FeGe3 (P-1)

The starting structure is a calculated one from the Alexandria database (agm002274254).

Method
r2SCAN: meta-GGA DFT (our DFT code), gave the structure
PBEsol: plane-wave DFT (our DFT code), relaxed for itself
MACE-MPA-0: machine-learned potential, relaxed for itself

Computing times, on virtual CPUs of a shared AMD EPYC server
Method | k-points | One run
r2SCAN (our DFT code) | 6×6×4 | 87 s on 1 CPU
r2SCAN (GPAW) | 6×6×4 | not given
PBEsol (our DFT code) | 6×6×4 | 61 s on 1 CPU
r2SCAN+rVV10 (our DFT code) | 6×6×4 | 56 s on 1 CPU
HSE06 (our DFT code) | 4×4×3 | 1.9 min on 1 CPU
MACE-MPA-0 | n/a | under 1 s on 1 CPU
One run is the wall time to compute the 8-atom cell from scratch, at fixed geometry with those k-points, plus any analysis of its bands, orbitals and charges, which differs between methods. Semilocal runs correct the energies, forces and stresses of HSE06 (our DFT code) for a coarse k-mesh, and a single run's time leaves them out.

The properties listed below are for a state with no moment on Fe.

Structure
The crystal is triclinic (P-1). Its primitive cell in POSCAR format:
FeGe3
1.0
4.6184 -0.0115 0.0918
0.9974 4.5706 0.0712
2.253 0.2358 5.9891
Fe Ge
2 6
Direct
0.0193 0.1031 0.1837
0.9807 0.8969 0.8163
0.1443 0.3652 0.7903
0.8557 0.6348 0.2097
0.2784 0.8335 0.4296
0.7216 0.1665 0.5704
0.4632 0.7672 0.9136
0.5368 0.2328 0.0864

Stability
At 0 K, PBEsol finds no imaginary vibration at the zone centre. In r2SCAN it is unstable against its elements.

Properties
Property | r2SCAN | PBEsol | MACE-MPA-0
Formation energy (eV/atom) | 0.253 | −0.062 | 0.058
Volume per atom (Å³) | 15.69 | 15.32 | 15.81
Bulk modulus (GPa) | n/a | 112 | 72
Shear modulus (GPa) | n/a | 52 | 28
Debye temperature from elasticity (K) | n/a | 355 | 262
Highest TO phonon at Γ (cm⁻¹) | n/a | 305 | 235

It has no band gap in r2SCAN.